Magnetic moments of Dy3Co6Ga2 (Im-3m)

The starting structure is that of Er3Ni6Al2 (Im-3m), with Er replaced by Dy, Ni replaced by Co, and Al replaced by Ga.

Method
VASP relaxed the atoms and the lattice in PBE, with PBE PAW potentials (Co, Ga_d, Dy_3), a 520 eV cutoff, Gaussian smearing of 0.1 eV and 4×4×4 k-points along the computed cell's own vectors. The spins are collinear and spin–orbit coupling is left out, so no moment has an orbital part. An atom's moment is the part within a sphere round it, so the atoms' moments needn't add up to the cell's. In a test, such moments on V to Ni lay typically 0.2 to 0.4 μB from measured ordered moments. In a test, a search of spin orders like the one below ended with antiparallel spins for three in four known antiferromagnets, and with parallel ones for seven in eight ferromagnets.

Computing times, on virtual CPUs of a shared Intel Xeon server
Method | k-points | Work | Runs | Total CPU time
PBE (VASP) | 4×4×4 | 1 cell of 22 atoms, relaxed | 5 | 4.2 h
A total includes any relaxation, mostly from another method's geometry, and further runs for band edges, spin states, other properties or references, whose cells and meshes can differ.

The 4f electrons of Dy are frozen in the core, as in Dy³⁺, so no computed moment includes theirs. By Hund's rules the free ion has 10 μB, from spin and orbit together, and a crystal's field can lower that. The PBE formation energy is against the pure elements, each relaxed by the same method, and has no fitted corrections. In a test on known compounds, such values lay typically 0.05 eV per atom from measured enthalpies, and over 0.18 in one case of ten. It doesn't show whether the crystal is stable against other compounds.

Structure
The crystal is cubic (Im-3m). Its 22-atom cell in extended XYZ format, in Å:
22
Lattice="-4.4334 4.4334 4.4334 4.4334 -4.4334 4.4334 4.4334 4.4334 -4.4334" pbc="T T T"
Co -1.422 4.433 1.422
Co 3.012 3.012 0
Co 0 3.012 3.012
Co 4.433 1.422 -1.422
Co 4.433 -1.422 1.422
Co 3.012 0 3.012
Co 1.422 1.422 4.433
Co 1.422 4.433 1.422
Co 4.433 1.422 1.422
Co -1.422 1.422 4.433
Co 1.422 4.433 -1.422
Co 1.422 -1.422 4.433
Ga 2.217 2.217 2.217
Ga 2.217 2.217 -2.217
Ga -2.217 2.217 2.217
Ga 2.217 -2.217 2.217
Dy 0 0 2.577
Dy 0 0 6.29
Dy 0 2.577 0
Dy 0 6.29 0
Dy 6.29 0 0
Dy 2.577 0 0

Spin moments in μB, without the 4f electrons of Dy, in the same order of atoms:
PBE: 0.90 0.90 0.90 0.90 0.90 0.90 0.90 0.90 0.90 0.90 0.90 0.90 −0.06 −0.06 −0.06 −0.06 −0.20 −0.20 −0.20 −0.20 −0.20 −0.20

Results
Net spin moment of the 22-atom cell, without the 4f electrons of Dy: PBE gives 9.12 μB
Formation energy: PBE gives −0.328 eV/atom
Volume: PBE gives 15.84 Å³ per atom

In PBE the state given has parallel spins, and no gap or one of under 0.1 eV. Its spins started with sizes of 2.5 μB on Co. The crystal was first relaxed from a start with parallel spins, and two other patterns of signs were then tried at that geometry. The first state is the one given. The nearest other had antiparallel spins that cancel, and lay 38 meV per atom of Co above it. An order that wasn't tried may lie lower. The relaxation kept the symmetry of the atoms and their starting spins. Any distortions of under 0.02 Å were then averaged out.